Relaxed structures: ZrMo3S8

Biaxial strain was applied to ZrMo3S8 in the (010) plane. Positive strain is tensile. Indices refer to the conventional cell of the ordered crystal (Imm2). On the hexagonal axes of the simpler crystal in which Zr and Mo aren't told apart, (010) is of the type {0001}. The atoms and the rest of the lattice relaxed, so that the only stress is the imposed one.

ZrMo3S8 (Imm2), relaxed in rev-vdW-DF2 (VASP):
{"group": "Imm2", "cell": {"a": 3.248, "b": 24.389, "c": 5.668}, "sites": [["Mo", "2b", 0, 0.5, 0.663], ["Mo", "4d", 0, 0.2501, 0.3334], ["S", "4d", 0, 0.0638, 0.318], ["S", "4d", 0, 0.187, 0.666], ["S", "4d", 0, 0.313, 0.6665], ["S", "4d", 0, 0.4322, 0.3452], ["Zr", "2a", 0, 0, 0.6791]]}

ZrMo3S8 (Imm2), -2% biaxial strain in the (010) plane, relaxed in r2SCAN+D3(BJ) (VASP):
{"group": "Imm2", "cell": {"a": 3.188, "b": 24.623, "c": 5.564}, "sites": [["Mo", "2b", 0, 0.5, 0.6608], ["Mo", "4d", 0, 0.25, 0.3334], ["S", "4d", 0, 0.0632, 0.319], ["S", "4d", 0, 0.1874, 0.666], ["S", "4d", 0, 0.3126, 0.6665], ["S", "4d", 0, 0.4322, 0.3438], ["Zr", "2a", 0, 0, 0.6816]]}

ZrMo3S8 (Imm2), -2% biaxial strain in the (010) plane, relaxed in rev-vdW-DF2 (VASP):
{"group": "Imm2", "cell": {"a": 3.183, "b": 24.602, "c": 5.554}, "sites": [["Mo", "2b", 0, 0.5, 0.6622], ["Mo", "4d", 0, 0.25, 0.334], ["S", "4d", 0, 0.064, 0.3184], ["S", "4d", 0, 0.1867, 0.6666], ["S", "4d", 0, 0.3133, 0.667], ["S", "4d", 0, 0.4315, 0.3434], ["Zr", "2a", 0, 0, 0.6791]]}

ZrMo3S8 (Imm2), -1% biaxial strain in the (010) plane, relaxed in r2SCAN+D3(BJ) (VASP):
{"group": "Imm2", "cell": {"a": 3.22, "b": 24.524, "c": 5.621}, "sites": [["Mo", "2b", 0, 0.5, 0.6608], ["Mo", "4d", 0, 0.2501, 0.3332], ["S", "4d", 0, 0.063, 0.3188], ["S", "4d", 0, 0.1876, 0.6658], ["S", "4d", 0, 0.3124, 0.6664], ["S", "4d", 0, 0.4325, 0.3446], ["Zr", "2a", 0, 0, 0.6817]]}

ZrMo3S8 (Imm2), -1% biaxial strain in the (010) plane, relaxed in rev-vdW-DF2 (VASP):
{"group": "Imm2", "cell": {"a": 3.216, "b": 24.494, "c": 5.611}, "sites": [["Mo", "2b", 0, 0.5, 0.6624], ["Mo", "4d", 0, 0.25, 0.3338], ["S", "4d", 0, 0.0639, 0.3181], ["S", "4d", 0, 0.1868, 0.6664], ["S", "4d", 0, 0.3131, 0.6668], ["S", "4d", 0, 0.4318, 0.3441], ["Zr", "2a", 0, 0, 0.6791]]}

ZrMo3S8 (Imm2), +1% biaxial strain in the (010) plane, relaxed in r2SCAN+D3(BJ) (VASP):
{"group": "Imm2", "cell": {"a": 3.285, "b": 24.341, "c": 5.734}, "sites": [["Mo", "2b", 0, 0.5, 0.6613], ["Mo", "4d", 0, 0.2501, 0.333], ["S", "4d", 0, 0.0628, 0.3179], ["S", "4d", 0, 0.1879, 0.6655], ["S", "4d", 0, 0.3121, 0.6663], ["S", "4d", 0, 0.4331, 0.346], ["Zr", "2a", 0, 0, 0.6812]]}

ZrMo3S8 (Imm2), +1% biaxial strain in the (010) plane, relaxed in rev-vdW-DF2 (VASP):
{"group": "Imm2", "cell": {"a": 3.28, "b": 24.284, "c": 5.724}, "sites": [["Mo", "2b", 0, 0.5, 0.6634], ["Mo", "4d", 0, 0.2501, 0.3334], ["S", "4d", 0, 0.0637, 0.3173], ["S", "4d", 0, 0.1871, 0.666], ["S", "4d", 0, 0.3129, 0.6666], ["S", "4d", 0, 0.4325, 0.3459], ["Zr", "2a", 0, 0, 0.6784]]}

ZrMo3S8 (Imm2), +2% biaxial strain in the (010) plane, relaxed in r2SCAN+D3(BJ) (VASP):
{"group": "Imm2", "cell": {"a": 3.318, "b": 24.25, "c": 5.791}, "sites": [["Mo", "2b", 0, 0.5, 0.3379], ["Mo", "4d", 0, 0.2501, 0.667], ["S", "4d", 0, 0.0627, 0.6828], ["S", "4d", 0, 0.188, 0.3345], ["S", "4d", 0, 0.3119, 0.3336], ["S", "4d", 0, 0.4335, 0.6534], ["Zr", "2a", 0, 0, 0.3198]]}

ZrMo3S8 (Imm2), +2% biaxial strain in the (010) plane, relaxed in rev-vdW-DF2 (VASP):
{"group": "Imm2", "cell": {"a": 3.313, "b": 24.181, "c": 5.781}, "sites": [["Mo", "2b", 0, 0.5, 0.6641], ["Mo", "4d", 0, 0.2501, 0.3333], ["S", "4d", 0, 0.0636, 0.3167], ["S", "4d", 0, 0.1873, 0.6658], ["S", "4d", 0, 0.3127, 0.6666], ["S", "4d", 0, 0.4329, 0.3467], ["Zr", "2a", 0, 0, 0.6776]]}

ZrMo3S8 (Imm2), +2% biaxial strain in the (010) plane, other dimensions held, relaxed in r2SCAN+D3(BJ) (VASP):
{"group": "Imm2", "cell": {"a": 3.318, "b": 24.43, "c": 5.791}, "sites": [["Mo", "2b", 0, 0.5, 0.338], ["Mo", "4d", 0, 0.2501, 0.6671], ["S", "4d", 0, 0.0623, 0.6826], ["S", "4d", 0, 0.1884, 0.3345], ["S", "4d", 0, 0.3115, 0.3337], ["S", "4d", 0, 0.4339, 0.6534], ["Zr", "2a", 0, 0, 0.3193]]}

ZrMo3S8 (Imm2), +2% biaxial strain in the (010) plane, other dimensions held, relaxed in rev-vdW-DF2 (VASP):
{"group": "Imm2", "cell": {"a": 3.313, "b": 24.389, "c": 5.781}, "sites": [["Mo", "2b", 0, 0.5, 0.664], ["Mo", "4d", 0, 0.2501, 0.3334], ["S", "4d", 0, 0.0631, 0.3167], ["S", "4d", 0, 0.1877, 0.6659], ["S", "4d", 0, 0.3122, 0.6666], ["S", "4d", 0, 0.4334, 0.3466], ["Zr", "2a", 0, 0, 0.6777]]}
